Relaxed structures: NiO2

In NiO2, a fraction x of the O atoms was replaced by Se. Every composition used one cell of 9 atoms with 6 of these sites, and the atoms and the lattice relaxed.

Ni3SeO5 (R3), spin-polarized, relaxed in r2SCAN+rVV10 (our DFT code):
{"group": "R3", "cell": {"a": 6.034, "c": 10.636}, "sites": [["Ni", "9b", 0.003, 0.4441, 0.7121], ["O", "3a", 0, 0, 0.0812], ["O", "3a", 0, 0, 0.3684], ["O", "9b", 0.0815, 0.4039, 0.5388], ["Se", "3a", 0, 0, 0.7977]]}

Ni3Se4O2 (R3), relaxed in r2SCAN+rVV10 (our DFT code):
{"group": "R3", "cell": {"a": 6.215, "c": 13.299}, "sites": [["Ni", "9b", 0.1281, 0.3337, 0.9621], ["O", "3a", 0, 0, 0.2871], ["O", "3a", 0, 0, 0.9528], ["Se", "3a", 0, 0, 0.5271], ["Se", "9b", 0.0388, 0.3709, 0.4489]]}

Ni3Se4O2 (R3), relaxed in LDA (CP2K):
{"group": "R3", "cell": {"a": 6.094, "c": 13.157}, "sites": [["Ni", "9b", 0.1224, 0.3338, 0.9583], ["O", "3a", 0, 0, 0.2883], ["O", "3a", 0, 0, 0.9606], ["Se", "3a", 0, 0, 0.5304], ["Se", "9b", 0.0026, 0.2779, 0.7819]]}

Ni3Se5O (R3), unstable to distortion according to a learned potential, relaxed in r2SCAN+rVV10 (our DFT code):
{"group": "R3", "cell": {"a": 5.879, "c": 15.163}, "sites": [["Ni", "9b", 0.0026, 0.694, 0.3295], ["O", "3a", 0, 0, 0.2772], ["Se", "3a", 0, 0, 0.5777], ["Se", "3a", 0, 0, 0.9149], ["Se", "9b", 0.0202, 0.3378, 0.7472]]}

NiSe2 (P-3m1), relaxed in rVV10 (our DFT code):
{"group": "P-3m1", "cell": {"a": 3.629, "c": 4.999}, "sites": [["Ni", "1a", 0, 0, 0], ["Se", "2d", "1/3", "2/3", 0.752]]}
